Relaxed structures: MgZn4O5

Biaxial strain was applied to MgZn4O5 in the (100) plane. Positive strain is tensile. Indices refer to the conventional cell of the ordered crystal (Cm). On the cubic axes of the simpler crystal in which Mg and Zn aren't told apart, (100) is of the type {211}. The atoms and the rest of the lattice relaxed, so that the only stress is the imposed one.

MgZn4O5 (Cm), -2% biaxial strain in the (100) plane, relaxed in PBE (VASP):
{"group": "Cm", "cell": {"a": 10.846, "b": 3.211, "c": 7.841, "beta": 117.56}, "sites": [["Mg", "2a", 0.4001, 0, 0.5975], ["O", "2a", 0.0971, 0.5, 0.6505], ["O", "2a", 0.1987, 0, 0.0511], ["O", "2a", 0.3015, 0.5, 0.4543], ["O", "2a", 0.3988, 0, 0.8477], ["O", "2a", 0.4992, 0.5, 0.2517], ["Zn", "2a", 0.1032, 0.5, 0.4001], ["Zn", "2a", 0.2012, 0, 0.7986], ["Zn", "2a", 0.3004, 0.5, 0.1999], ["Zn", "2a", 0.4997, 0.5, 0.9986]]}

MgZn4O5 (Cm), -1% biaxial strain in the (100) plane, relaxed in PBE (VASP):
{"group": "Cm", "cell": {"a": 10.839, "b": 3.244, "c": 7.92, "beta": 118.59}, "sites": [["Mg", "2a", 0.3997, 0, 0.5978], ["O", "2a", 0.0977, 0.5, 0.65], ["O", "2a", 0.1993, 0, 0.0506], ["O", "2a", 0.3019, 0.5, 0.4539], ["O", "2a", 0.3994, 0, 0.8474], ["O", "2a", 0.4997, 0.5, 0.251], ["Zn", "2a", 0.1024, 0.5, 0.4005], ["Zn", "2a", 0.2009, 0, 0.7992], ["Zn", "2a", 0.2998, 0.5, 0.2005], ["Zn", "2a", 0.4992, 0.5, 0.9991]]}

MgZn4O5 (Cm), +1% biaxial strain in the (100) plane, relaxed in PBE (VASP):
{"group": "Cm", "cell": {"a": 10.839, "b": 3.309, "c": 8.08, "beta": 120.69}, "sites": [["Mg", "2a", 0.3989, 0, 0.5984], ["O", "2a", 0.0005, 0, 0.25], ["O", "2a", 0.0989, 0.5, 0.6493], ["O", "2a", 0.2003, 0, 0.0497], ["O", "2a", 0.3027, 0.5, 0.453], ["O", "2a", 0.4005, 0, 0.8468], ["Zn", "2a", 0.1008, 0.5, 0.4012], ["Zn", "2a", 0.2003, 0, 0.8002], ["Zn", "2a", 0.2988, 0.5, 0.2015], ["Zn", "2a", 0.4982, 0.5, 0.9999]]}

MgZn4O5 (Cm), +2% biaxial strain in the (100) plane, relaxed in PBE (VASP):
{"group": "Cm", "cell": {"a": 10.847, "b": 3.342, "c": 8.161, "beta": 121.77}, "sites": [["Mg", "2a", 0.3985, 0, 0.5985], ["O", "2a", 0.0009, 0, 0.2496], ["O", "2a", 0.0994, 0.5, 0.649], ["O", "2a", 0.2008, 0, 0.0494], ["O", "2a", 0.303, 0.5, 0.4526], ["O", "2a", 0.401, 0, 0.8466], ["Zn", "2a", 0.1002, 0.5, 0.4015], ["Zn", "2a", 0.2001, 0, 0.8007], ["Zn", "2a", 0.2983, 0.5, 0.2019], ["Zn", "2a", 0.4979, 0.5, 0.0001]]}

MgZn4O5 (Cm), +2% biaxial strain in the (100) plane, other dimensions held, relaxed in PBE (VASP):
{"group": "Cm", "cell": {"a": 10.89, "b": 3.342, "c": 8.16, "beta": 120.13}, "sites": [["Mg", "2a", 0.3986, 0, 0.5981], ["O", "2a", 0.0008, 0, 0.2503], ["O", "2a", 0.0993, 0.5, 0.6496], ["O", "2a", 0.2006, 0, 0.05], ["O", "2a", 0.3028, 0.5, 0.4529], ["O", "2a", 0.4008, 0, 0.8473], ["Zn", "2a", 0.1005, 0.5, 0.4008], ["Zn", "2a", 0.2001, 0, 0.8001], ["Zn", "2a", 0.2985, 0.5, 0.2011], ["Zn", "2a", 0.4981, 0.5, 0.9997]]}
